Relaxed structures: W2MoS5Te

One point defect at a time was put into W2MoS5Te: S vacancy (site 3 of 5); Mo vacancy. The perfect cell has 36 atoms. Its lattice was held, and the atoms relaxed.

A neutral S vacancy (site 3 of 5) in W2MoS5Te (P3m1), 36-atom cell, spin-polarized, relaxed in r2SCAN+D3(BJ):
{"group": "P3m1", "cell": {"a": 6.452, "c": 19.025}, "sites": [["Mo", "1a", 0, 0, 0.3307], ["Mo", "3d", 0.5001, 0.0001, 0.3304], ["S", "1a", 0, 0, 0.9307], ["S", "1b", "1/3", "2/3", 0.2498], ["S", "1b", "1/3", "2/3", 0.4111], ["S", "1c", "2/3", "1/3", 0.5688], ["S", "3d", 0.0053, 0.5026, 0.931], ["S", "3d", 0.1666, 0.3333, 0.5688], ["S", "3d", 0.3325, 0.1663, 0.2498], ["S", "3d", 0.3336, 0.1668, 0.4112], ["S", "3d", 0.5008, 0.0016, 0.0921], ["Te", "1c", "2/3", "1/3", 0.7508], ["Te", "3d", 0.1667, 0.3334, 0.7508], ["W", "1b", "1/3", "2/3", 0.6483], ["W", "1c", "2/3", "1/3", 0.0114], ["W", "3d", 0.1635, 0.3271, 0.0115], ["W", "3d", 0.3333, "1/6", 0.6483]]}

A neutral S vacancy (site 3 of 5) in W2MoS5Te (P3m1), 36-atom cell, spin-polarized, relaxed in rVV10:
{"group": "P3m1", "cell": {"a": 6.554, "c": 19.111}, "sites": [["Mo", "1a", 0, 0, 0.3306], ["Mo", "3d", 0.5001, 0.0002, 0.3303], ["S", "1a", 0, 0, 0.93], ["S", "1b", "1/3", "2/3", 0.2489], ["S", "1b", "1/3", "2/3", 0.4117], ["S", "1c", "2/3", "1/3", 0.5678], ["S", "3d", 0.005, 0.5025, 0.9304], ["S", "3d", 0.1666, 0.3333, 0.5678], ["S", "3d", 0.3325, 0.1663, 0.2489], ["S", "3d", 0.3336, 0.1668, 0.4118], ["S", "3d", 0.5007, 0.0014, 0.0931], ["Te", "1c", "2/3", "1/3", 0.752], ["Te", "3d", 0.1667, 0.3334, 0.752], ["W", "1b", "1/3", "2/3", 0.648], ["W", "1c", "2/3", "1/3", 0.0117], ["W", "3d", 0.1633, 0.3267, 0.0117], ["W", "3d", 0.3333, 0.1667, 0.6481]]}

A neutral Mo vacancy in W2MoS5Te (P3m1), 36-atom cell, spin-polarized, relaxed in r2SCAN+D3(BJ):
{"group": "P3m1", "cell": {"a": 6.452, "c": 19.025}, "sites": [["Mo", "3d", 0.5048, 0.0097, 0.3329], ["S", "1a", 0, 0, 0.0919], ["S", "1a", 0, 0, 0.9298], ["S", "1b", "1/3", "2/3", 0.2537], ["S", "1b", "1/3", "2/3", 0.4121], ["S", "1c", "2/3", "1/3", 0.5679], ["S", "3d", 0.0001, 0.5, 0.0919], ["S", "3d", 0.1667, 0.3334, 0.5681], ["S", "3d", 0.337, 0.1685, 0.4114], ["S", "3d", 0.3449, 0.1724, 0.2515], ["S", "3d", 0.5001, 0.0001, 0.9298], ["Te", "1c", "2/3", "1/3", 0.75], ["Te", "3d", 0.1666, 0.3333, 0.7499], ["W", "1b", "1/3", "2/3", 0.6474], ["W", "1c", "2/3", "1/3", 0.0109], ["W", "3d", 0.1667, 0.3334, 0.0108], ["W", "3d", 0.3336, 0.1668, 0.6474]]}

A neutral Mo vacancy in W2MoS5Te (P3m1), 36-atom cell, spin-polarized, relaxed in rVV10:
{"group": "P3m1", "cell": {"a": 6.554, "c": 19.111}, "sites": [["Mo", "3d", 0.5049, 0.0098, 0.3327], ["S", "1a", 0, 0, 0.0931], ["S", "1a", 0, 0, 0.9294], ["S", "1b", "1/3", "2/3", 0.2528], ["S", "1b", "1/3", "2/3", 0.4126], ["S", "1c", "2/3", "1/3", 0.5669], ["S", "3d", 0.0002, 0.5001, 0.0931], ["S", "3d", 0.1667, 0.3334, 0.5671], ["S", "3d", 0.336, 0.168, 0.4115], ["S", "3d", 0.345, 0.1725, 0.2501], ["S", "3d", 0.5001, 0.0002, 0.9294], ["Te", "1c", "2/3", "1/3", 0.7512], ["Te", "3d", 0.1666, 0.3333, 0.7512], ["W", "1b", "1/3", "2/3", 0.6472], ["W", "1c", "2/3", "1/3", 0.0114], ["W", "3d", 0.1667, 0.3334, 0.0112], ["W", "3d", 0.3337, 0.1668, 0.6472]]}
